Relaxed structures: GeBiSbS4

In GeBiSbS4, every Bi atom was replaced by Sc, Ga or In. Each began in the structure of GeBiSbS4, and the atoms and the lattice relaxed within its symmetry.

GeScSbS4 (R3m), relaxed in rev-vdW-DF2 (VASP):
{"group": "R3m", "cell": {"a": 3.752, "c": 38.267}, "sites": [["Ge", "3a", 0, 0, 0.4331], ["S", "3a", 0, 0, 0.133], ["S", "3a", 0, 0, 0.2924], ["S", "3a", 0, 0, 0.7006], ["S", "3a", 0, 0, 0.8676], ["Sb", "3a", 0, 0, 0.573], ["Sc", "3a", 0, 0, 0.0003]]}

GeScSbS4 (R3m), relaxed in LDA (CP2K):
{"group": "R3m", "cell": {"a": 3.686, "c": 36.636}, "sites": [["Ge", "3a", 0, 0, 0.5674], ["S", "3a", 0, 0, 0.1362], ["S", "3a", 0, 0, 0.296], ["S", "3a", 0, 0, 0.7065], ["S", "3a", 0, 0, 0.8663], ["Sb", "3a", 0, 0, 0.4289], ["Sc", "3a", 0, 0, 0.9986]]}

GeGaSbS4 (R3m), relaxed in LDA (CP2K):
{"group": "R3m", "cell": {"a": 3.686, "c": 35.112}, "sites": [["Ga", "3a", 0, 0, 0.9959], ["Ge", "3a", 0, 0, 0.5722], ["S", "3a", 0, 0, 0.1353], ["S", "3a", 0, 0, 0.2958], ["S", "3a", 0, 0, 0.7043], ["S", "3a", 0, 0, 0.8708], ["Sb", "3a", 0, 0, 0.4258]]}

GeInSbS4 (R3m), relaxed in rev-vdW-DF2 (VASP):
{"group": "R3m", "cell": {"a": 3.844, "c": 37.079}, "sites": [["Ge", "3a", 0, 0, 0.4321], ["In", "3a", 0, 0, 0.0021], ["S", "3a", 0, 0, 0.1313], ["S", "3a", 0, 0, 0.2908], ["S", "3a", 0, 0, 0.7041], ["S", "3a", 0, 0, 0.867], ["Sb", "3a", 0, 0, 0.5726]]}

GeInSbS4 (R3m), relaxed in LDA (CP2K):
{"group": "R3m", "cell": {"a": 3.798, "c": 35.235}, "sites": [["Ge", "3a", 0, 0, 0.5685], ["In", "3a", 0, 0, 0.9967], ["S", "3a", 0, 0, 0.1366], ["S", "3a", 0, 0, 0.2925], ["S", "3a", 0, 0, 0.7083], ["S", "3a", 0, 0, 0.8683], ["Sb", "3a", 0, 0, 0.4291]]}

GeInSbS4 (R3m), held on the lattice of GeBiSbS4, relaxed in rev-vdW-DF2 (VASP):
{"group": "R3m", "cell": {"a": 3.912, "c": 37.714}, "sites": [["Ge", "3a", 0, 0, 0.5683], ["In", "3a", 0, 0, 0.9984], ["S", "3a", 0, 0, 0.13], ["S", "3a", 0, 0, 0.298], ["S", "3a", 0, 0, 0.7091], ["S", "3a", 0, 0, 0.8704], ["Sb", "3a", 0, 0, 0.4258]]}

GeInSbS4 (R3m), held on the lattice of GeBiSbS4, relaxed in LDA (CP2K):
{"group": "R3m", "cell": {"a": 3.85, "c": 36.197}, "sites": [["Ge", "3a", 0, 0, 0.5688], ["In", "3a", 0, 0, 0.9973], ["S", "3a", 0, 0, 0.1333], ["S", "3a", 0, 0, 0.2951], ["S", "3a", 0, 0, 0.7083], ["S", "3a", 0, 0, 0.87], ["Sb", "3a", 0, 0, 0.4272]]}
